CaPb2SnS4 (P2/m)

This crystal was built from CaPb2SnTe4 (P2/m) by replacing Te by S.

How was it computed?
r2SCAN: meta-GGA DFT (VASP), gave the structure
HSE06: hybrid DFT (VASP), relaxed for itself
PBEsol: plane-wave DFT (VASP), relaxed for itself

Computing times, on virtual CPUs of a shared Intel Xeon server
Method | k-points | One run
r2SCAN (VASP) | 3×6×3 | 3.3 min on 1 CPU
PBEsol (VASP) | 3×6×3 | 92 s on 1 CPU
mBEEF (VASP) | 3×6×3 | 3.9 min on 1 CPU
r2SCAN0 (VASP) | 2×3×2 | 2.9 min on 2 CPUs
HSE06 (VASP) | 2×4×2 | 1.9 min on 12 CPUs
One run is the wall time to compute the 8-atom cell from scratch, at fixed geometry with those k-points, plus any analysis of its bands, orbitals and charges, which differs between methods. Semilocal runs correct the energies, forces and stresses of HSE06 (VASP) for a coarse k-mesh, and a single run's time leaves them out.

Spin-orbit coupling is left out of the properties listed below, though the crystal holds Pb. The formation energy's elemental references include the S8 molecule. The HSE06 k-mesh is coarse, which can put its gap about 0.05 eV off.

Where are the atoms?
The crystal is monoclinic (P2/m). Its primitive cell in POSCAR format:
CaPb2SnS4
1.0
7.2044 0 0.0039
0 4.1461 0
-2.3905 0 6.7956
Ca Sn S Pb
1 1 4 2
Direct
0 0 0
0 0.5 0.5
0.2386 0 0.7499
0.7614 0 0.2501
0.2363 0.5 0.2424
0.7637 0.5 0.7576
0.5 0.5 0
0.5 0 0.5

What does the calculation predict?
Property | Method and value
Band gap (eV) | r2SCAN gives 0.35, HSE06 gives 0.54, PBEsol gives 0.00
Formation energy (eV/atom) | r2SCAN gives −1.039, HSE06 gives −0.922, PBEsol gives −0.928
Volume per atom (Å³) | r2SCAN gives 25.38, HSE06 gives 25.30, PBEsol gives 24.50
Bulk modulus (GPa) | r2SCAN gives 59, PBEsol gives 60
Harmonic-mean hole mass (m_e) | r2SCAN gives 0.09, HSE06 gives 0.10

In r2SCAN the valence edge is mainly S p and Sn s; the conduction edge is mainly Pb p, Sn p and S s. r2SCAN0 typically makes a semiconductor's gap 0.7 eV too wide. The hybrid r2SCAN0 in the program VASP disagrees on the band gap, giving 1.30 eV.

What is known of its stability?
At 0 K, PBEsol finds no imaginary vibration at the zone centre.